Relaxed structures: NaMo3Se3

In NaMo3Se3, one Na atom in 4 was replaced by Li, K or Sr. All runs used one cell of 28 atoms, in which the atoms and the lattice relaxed.

NaMo3Se3 (P63/m), relaxed in PBE (VASP):
{"group": "P6_3/m", "cell": {"a": 8.845, "c": 4.51}, "sites": [["Mo", "6h", 0.0445, 0.853, 0.25], ["Na", "2c", "1/3", "2/3", 0.25], ["Se", "6h", 0.0874, 0.7081, 0.75]]}

Li substituting for Na in NaMo3Se3 (P63/m), 1 in 4, relaxed in PBE (VASP):
28
Lattice="8.7722 -0.0514 0 -4.4306 7.7795 0 0 0 9.0119" pbc="T T T"
Se 2.963 0.734 1.122
Mo 0.42 1.442 1.122
Se 6.671 2.092 1.122
Se 3.51 4.766 1.122
Li -0.23 6.231 1.122
Mo -3.362 6.63 1.122
Mo 2.861 7.313 1.122
Mo 1.492 0.324 3.38
Mo 7.709 1.008 3.372
Na 4.376 2.608 3.39
Se 0.848 2.869 3.381
Se -2.315 5.528 3.358
Mo 3.922 6.205 3.373
Se 1.392 6.946 3.357
Se 2.96 0.668 5.627
Mo 0.434 1.426 5.627
Se 6.678 2.107 5.627
Se 3.492 4.758 5.627
Na -0.016 5.006 5.627
Mo -3.361 6.624 5.627
Mo 2.854 7.314 5.627
Mo 1.492 0.324 7.875
Mo 7.709 1.008 7.883
Na 4.376 2.608 7.864
Se 0.848 2.869 7.874
Se -2.315 5.528 7.897
Mo 3.922 6.205 7.882
Se 1.392 6.946 7.898

K substituting for Na in NaMo3Se3 (P63/m), 1 in 4, relaxed in PBE (VASP):
{"group": "P-6", "cell": {"a": 8.972, "c": 9.027}, "sites": [["K", "1a", 0, 0, 0], ["Mo", "3j", 0.4794, 0.2931, 0], ["Mo", "3k", 0.4793, 0.2938, 0.5], ["Mo", "6l", 0.5189, 0.1459, 0.2503], ["Na", "1b", 0, 0, 0.5], ["Na", "2h", "1/3", "2/3", 0.2517], ["Se", "3j", 0.0396, 0.4158, 0], ["Se", "3k", 0.0391, 0.412, 0.5], ["Se", "6l", 0.2959, 0.2565, 0.2516]]}

Sr substituting for Na in NaMo3Se3 (P63/m), 1 in 4, relaxed in PBE (VASP):
{"group": "P-6", "cell": {"a": 8.825, "c": 9.018}, "sites": [["Mo", "3j", 0.477, 0.2941, 0], ["Mo", "3k", 0.4759, 0.2923, 0.5], ["Mo", "6l", 0.5163, 0.1426, 0.25], ["Na", "1b", 0, 0, 0.5], ["Na", "2h", "1/3", "2/3", 0.2548], ["Se", "3j", 0.0459, 0.4107, 0], ["Se", "3k", 0.0454, 0.4143, 0.5], ["Se", "6l", 0.2869, 0.2529, 0.2496], ["Sr", "1a", 0, 0, 0]]}
